Relaxed structures: Ta2WC3

One point defect at a time was put into Ta2WC3: W-on-Ta antisite (site 2 of 2); W vacancy. The perfect cell has 24 atoms. Its lattice was held, and the atoms relaxed.

Ta2WC3 (P21/m), relaxed in PBEsol:
{"group": "P2_1/m", "cell": {"a": 4.402, "b": 4.401, "c": 6.981, "beta": 108.38}, "sites": [["C", "2e", 0.0832, 0.25, 0.1666], ["C", "2e", 0.2499, 0.75, 0.5], ["C", "2e", 0.4169, 0.25, 0.8341], ["Ta", "2e", 0.0822, 0.75, 0.1643], ["Ta", "2e", 0.2496, 0.25, 0.499], ["W", "2e", 0.4172, 0.75, 0.8343]]}

A neutral W-on-Ta antisite (site 2 of 2) in Ta2WC3 (P21/m), 24-atom cell, relaxed in PBEsol:
24
Lattice="4.4017 0 4.4009 -4.4017 0 4.4009 2.2008 -6.6253 0" pbc="T T T"
Ta 2.201 -5.544 1.088
C 2.202 -3.31 1.101
C 0.003 -1.105 1.089
W 4.392 -5.578 3.301
W 0.016 -5.514 3.301
C 2.204 -5.516 3.301
C 0 -3.318 3.301
Ta 2.207 -3.299 3.301
C -2.222 -1.1 3.301
Ta -0.007 -1.102 3.301
C 2.21 -1.1 3.301
C 0 -5.526 5.501
Ta 2.201 -5.544 5.514
C 4.402 -5.526 5.501
Ta 0 -3.303 5.506
C 2.202 -3.31 5.501
Ta 4.402 -3.303 5.497
W -2.198 -1.092 5.502
C 0.003 -1.105 5.513
W 2.204 -1.092 5.5
C 2.204 -5.527 7.702
C 0.001 -3.308 7.702
Ta 2.195 -3.311 7.702
W -0.009 -1.071 7.702

A neutral W vacancy in Ta2WC3 (P21/m), 24-atom cell, relaxed in PBEsol:
23
Lattice="4.4017 0 4.4009 -4.4017 0 4.4009 2.2008 -6.6253 0" pbc="T T T"
Ta 2.206 -5.61 1.1
C 2.199 -3.36 1.1
Ta 0.027 -3.279 1.1
C -0.022 -1.127 1.1
W 4.401 -5.637 3.171
C 2.202 -5.505 3.3
C -0.002 -3.334 3.303
C 4.4 -3.334 3.298
Ta -2.202 -3.215 3.32
Ta 2.2 -3.215 3.282
C -2.2 -1.084 3.323
Ta 0 -1.086 3.294
C 2.202 -1.084 3.278
W 0 -5.637 3.431
Ta 2.204 -5.555 5.501
C 0.004 -5.53 5.501
C 4.409 -5.538 5.501
C 2.194 -3.293 5.501
Ta -0.034 -3.215 5.501
C 0.022 -1.071 5.501
W 2.201 -1.076 5.501
C 2.202 -5.505 7.703
Ta 0 -1.086 7.708
